Crystal record: Nb2Ru3 (R-3m)

This crystal was built from Mo2Ru3 (R-3m; itself made from Ru by substitution) by replacing Mo by Nb.

How was it computed?
PBE: plane-wave DFT (VASP), gave the structure
PET-OMat-S: machine-learned potential, relaxed for itself

Computing times, on virtual CPUs of a shared server
Method | k-points | One run
PBE (VASP) | 14×14×14 | 3.6 min on 2 CPUs
revTPSS (VASP) | 14×14×14 | 3 min on 8 CPUs
PET-OMat-S | n/a | under 1 s on 1 CPU
One run is the wall time to compute the 5-atom cell from scratch, at fixed geometry with those k-points, plus any analysis of its bands, orbitals and charges, which differs between methods.

A machine-learned potential finds that this structure, once disturbed, distorts and gains at least 149 meV per atom. The density of states is a broadened average over interpolated bands, and can be 20% or more from the value at the Fermi level itself.

Where are the atoms?
Trigonal, R-3m (No. 166, hexagonal axes), with a = 2.807 Å, c = 34.077 Å
Nb 6c (0, 0, 0.4001)
Ru 6c (0, 0, 0.1981), 3a (0, 0, 0)

What does the calculation predict?
Property | PBE | PET-OMat-S
Formation energy (eV/atom) | 0.103 | 0.128
Volume per atom (Å³) | 15.50 | 15.61
Density of states at E_F (states/eV per atom) | 1.15 | n/a

It has no band gap in PBE, and the states at the Fermi level are mainly Ru d and Nb d.

What is known of its stability?
At 0 K, PET-OMat-S finds almost no stiffness against one strain. In PBE it is unstable against its elements.